Relaxed structures: ScTaPd6

The Sc and Ta atoms of ScTaPd6 were arranged in different patterns on the sites that they share. All patterns used one cell of 24 atoms with 6 of these sites, and the atoms and the lattice relaxed.

ScTaPd6 (Cmmm), relaxed in PBEsol (VASP):
{"group": "Cmmm", "cell": {"a": 5.545, "b": 16.628, "c": 7.844}, "sites": [["Pd", "2a", 0, 0, 0], ["Pd", "2d", 0, 0, 0.5], ["Pd", "4i", 0, 0.3348, 0], ["Pd", "4j", 0, 0.3325, 0.5], ["Pd", "8m", 0.25, 0.25, 0.257], ["Pd", "16r", 0.2497, 0.0833, 0.2502], ["Sc", "2c", 0, 0.5, 0.5], ["Sc", "4i", 0, 0.1666, 0], ["Ta", "2b", 0, 0.5, 0], ["Ta", "4j", 0, 0.1661, 0.5]]}

ScTaPd6 (Amm2), relaxed in PBEsol (VASP):
{"group": "Amm2", "cell": {"a": 7.844, "b": 5.543, "c": 16.656}, "sites": [["Pd", "2a", 0, 0, 0.17], ["Pd", "2a", 0, 0, 0.4979], ["Pd", "2a", 0, 0, 0.8324], ["Pd", "2b", 0.5, 0, 0.1698], ["Pd", "2b", 0.5, 0, 0.4989], ["Pd", "2b", 0.5, 0, 0.8311], ["Pd", "8f", 0.2503, 0.246, 0.4145], ["Pd", "8f", 0.2535, 0.248, 0.251], ["Pd", "8f", 0.2535, 0.248, 0.5846], ["Sc", "2a", 0, 0, 0.0009], ["Sc", "2a", 0, 0, 0.665], ["Sc", "2b", 0.5, 0, 0.0011], ["Ta", "2a", 0, 0, 0.3343], ["Ta", "2b", 0.5, 0, 0.3347], ["Ta", "2b", 0.5, 0, 0.6638]]}
